Crystal record: Ba4MgZn (P4/mmm)

This crystal was modelled from Ba4MgIn (P4/mmm) by replacing In by Zn.

How was it computed?
Our DFT code relaxed the cell in r2SCAN, with our DFT code's soft PAW datasets, plane waves to 500 eV, Gaussian smearing of 0.1 eV. A copy was also relaxed with the hybrid HSE06 (our DFT code) and PBEsol (our DFT code).

Computing times, on virtual CPUs of a shared AMD EPYC server
Method | k-points | One run
r2SCAN (our DFT code) | 9×9×3 | 49 s on 1 CPU
PBEsol (our DFT code) | 9×9×3 | 32 s on 1 CPU
LAK (VASP) | 9×9×3 | not given
SCAN+rVV10 (VASP) | 9×9×3 | not given
HISS (our DFT code) | 7×7×3 | 45 s on 4 CPUs
HSE06 (our DFT code) | 7×7×3 | 46 s on 4 CPUs
One run is the wall time to compute the 6-atom cell from scratch, at fixed geometry with those k-points, plus any analysis of its bands, orbitals and charges, which differs between methods.

HSE06 tends to make a metal's bands too wide and its moments too large, so a GGA is often nearer to measurement. The density of states is a broadened average over interpolated bands, and can be 20% or more from the value at the Fermi level itself.

What does the calculation predict?
Formation energy (eV/atom): r2SCAN gives −0.089, HSE06 gives −0.088, PBEsol gives −0.075
Volume per atom (Å³): r2SCAN gives 47.01, HSE06 gives 47.69, PBEsol gives 43.02
Bulk modulus (GPa): HSE06 gives 13, PBEsol gives 14
Density of states at E_F (states/eV per atom): r2SCAN gives 0.99, HSE06 gives 0.94, PBEsol gives 1.09
Shear modulus (GPa): HSE06 gives 9, PBEsol gives 10
Debye temperature from elasticity (K): HSE06 gives 145, PBEsol gives 149

It has no band gap in r2SCAN, and the states at the Fermi level are mainly Ba d and Ba s. It has none in HISS or HSE06 either. Local-orbital WC in the program SIESTA has no result, as it relaxes the parent to another structure. Local-orbital optB88-vdW in the program CP2K has no result, as it failed a test of convergence.

What is known of its stability?
At 0 K, r2SCAN finds no imaginary vibration at the zone centre.

Where are the atoms?
The crystal is tetragonal (P4/mmm). Its primitive cell in extended XYZ format, in Å:
6
Lattice="4.2481 0 0 0 4.2481 0 0 0 15.631" pbc="T T T"
Mg 0 0 0
Zn 2.124 2.124 7.816
Ba 0 0 5.929
Ba 0 0 9.702
Ba 2.124 2.124 2.201
Ba 2.124 2.124 13.43